Orthorhombic RbNaO6 from first principles

This crystal was derived from KO3 (I4/mcm) by replacing K by Na, then replacing 50% of the Na by Rb in an ordered pattern.

How was it computed?
We optimised the atoms and lattice with plane-wave PBE in VASP, keeping the symmetry. For comparison we relaxed it with the machine-learned potential SevenNet-l3i5.

Computing times, on virtual CPUs of a shared server
Method | k-points | One run
PBE (VASP) | 7×7×7 | 2.9 min on 6 CPUs
LAK (VASP) | 7×7×7 | 3.6 min on 16 CPUs
SevenNet-l3i5 | n/a | under 1 s on 1 CPU
One run is the wall time to compute the 16-atom cell from scratch, at fixed geometry with those k-points, plus any analysis of its bands, orbitals and charges, which differs between methods.

Where are the atoms?
The crystal is orthorhombic (I222). Its primitive cell in extended XYZ format, in Å:
16
Lattice="-4.2585 4.3856 3.5757 4.2585 -4.3856 3.5757 4.2585 4.3856 -3.5757" pbc="T T T"
O 0.615 2.404 3.813
O 2.02 -0.41 3.037
O 2.238 4.796 -0.539
O 3.644 1.981 0.237
O 2.297 1.743 0.373
O 2.297 -1.743 3.202
O 1.961 6.129 -0.373
O 1.961 2.642 3.949
O 2.02 0.41 0.539
O 3.644 -1.981 3.338
O 0.615 6.367 -0.237
O 6.497 -0.41 0.539
Rb 0 4.386 1.788
Rb 0 0 5.364
Na 4.258 0 1.788
Na 0 0 1.788

What does the calculation predict?
Property | Method and value
Band gap (eV) | PBE gives 0.12
Formation energy (eV/atom) | PBE gives −0.565, SevenNet-l3i5 gives −0.591
Volume per atom (Å³) | PBE gives 16.69, SevenNet-l3i5 gives 16.92

The PBE gap is so narrow that the bands may be crossed or inverted.

What is known of its stability?
At 0 K, SevenNet-l3i5 finds it unstable, with imaginary vibration at the zone centre (down to 49i cm⁻¹).